Relaxed structures: TiSi2

The outermost plane of Si on both faces of a (001) film of TiSi2 was replaced by Al, Ni or Sn. The film has 12 atoms in its cell. They relaxed, at the in-plane lattice that an earlier step gave it.

A (001) film of TiSi2, about 7 Å thick, relaxed in PBE (VASP):
12
Lattice="7.0063 0 0 -0.8977 3.4312 0 0 0 18.3676" pbc="T T F"
Si 0.126 1.866 6.396
Si 3.282 0.859 6.525
Ti 4.795 3.087 6.583
Ti 1.314 0.344 8.243
Si 2.835 2.575 8.228
Si 5.772 1.51 8.31
Si 3.273 0.856 10.139
Si 0.337 1.921 10.058
Ti 4.795 3.088 10.125
Ti 1.314 0.344 11.785
Si 2.827 2.573 11.842
Si 5.983 1.565 11.972

A (001) film of TiSi2, about 7 Å thick, with Al for the outermost Si, relaxed in PBE (VASP):
12
Lattice="7.0063 0 0 -0.8977 3.4312 0 0 0 18.5748" pbc="T T F"
Al 0.504 1.965 6.312
Al 3.229 0.845 6.413
Ti 4.896 3.114 6.602
Si 5.923 1.55 8.283
Si 2.8 2.566 8.331
Ti 1.313 0.344 8.525
Ti 4.796 3.088 10.05
Si 3.308 0.866 10.243
Si 0.186 1.882 10.292
Ti 1.213 0.317 11.973
Al 2.88 2.587 12.162
Al 5.604 1.466 12.262

A (001) film of TiSi2, about 7 Å thick, with Ni for the outermost Si, relaxed in PBE (VASP):
12
Lattice="7.0063 0 0 -0.8977 3.4312 0 0 0 18.5748" pbc="T T F"
Ni 3.16 0.827 6.715
Ti 4.773 3.082 6.739
Ni 0.845 2.054 6.803
Si 6.037 1.579 8.209
Si 2.827 2.573 8.227
Ti 1.372 0.359 8.594
Ti 4.736 3.072 9.98
Si 3.281 0.858 10.347
Si 0.072 1.852 10.366
Ti 1.336 0.349 11.836
Ni 5.264 1.377 11.772
Ni 2.949 2.604 11.86

A (001) film of TiSi2, about 7 Å thick, with Sn for the outermost Si, relaxed in PBE (VASP):
12
Lattice="7.0063 0 0 -0.8977 3.4312 0 0 0 18.5748" pbc="T T F"
Sn 0.322 1.917 6.022
Sn 3.199 0.837 6.179
Ti 4.803 3.09 6.721
Ti 1.313 0.343 8.443
Si 5.85 1.53 8.359
Si 2.832 2.574 8.403
Ti 4.796 3.088 10.131
Si 3.277 0.857 10.172
Si 0.259 1.901 10.216
Ti 1.306 0.342 11.854
Sn 2.91 2.594 12.396
Sn 5.786 1.514 12.553
